W2Se3Te (C2/m)

This crystal was derived from W2Se3Te (Imm2; itself made from WSe2 by substitution) by rearranging the Se and Te atoms into a pattern of space group C2/m.

How was it computed?
We optimised the atoms and lattice with plane-wave rVV10 in the DFT code, keeping the symmetry. We then ran the hybrid HSEsol on the result.

Computing times, on virtual CPUs of a shared Intel Xeon (Granite Rapids) server
Method | k-points | One run
rVV10 | 7×7×7 | 2.2 min on 6 CPUs
HSEsol | 4×4×4 | 3.8 min on 8 CPUs
One run is the wall time to compute the 12-atom cell from scratch, at fixed geometry with those k-points, plus any analysis of its bands, orbitals and charges, which differs between methods.

The HSEsol k-mesh misses a band edge, which was reached by a step of 0.10 eV along the rVV10 bands. Spin-orbit coupling is left out of the properties listed below, though the crystal holds Te and W. The geometry comes from the rVV10 functional, which tends to make lattice constants too large, by up to about 3%.

Where are the atoms?
The crystal is monoclinic (C2/m). Its primitive cell in POSCAR format:
W2Se3Te
1.0
3.4124 0 0.0038
-0.0065 0.0503 5.8983
-1.7028 -13.6188 -3.0717
Se Te W
6 2 4
Direct
0.0674 0.7325 0.1352
0.9432 0.598 0.8867
0.6843 0.0246 0.369
0.5657 0.2287 0.1317
0.3068 0.6552 0.6139
0.1826 0.5208 0.3654
0.4349 0.0868 0.8702
0.815 0.1664 0.6304
0.005 0.3355 0.0104
0.7448 0.4274 0.49
0.5051 0.8258 0.0106
0.2449 0.9178 0.4902

What does the calculation predict?
Property | Method and value
Band gap (eV) | rVV10 gives 0.79, HSEsol gives 1.27
Formation energy (eV/atom) | rVV10 gives −0.323
Volume per atom (Å³) | rVV10 gives 22.80
Harmonic-mean hole mass (m_e) | rVV10 gives 1.03

In rVV10 the gap is indirect; the valence edge is mainly W d and Se p; the conduction edge is mainly W d.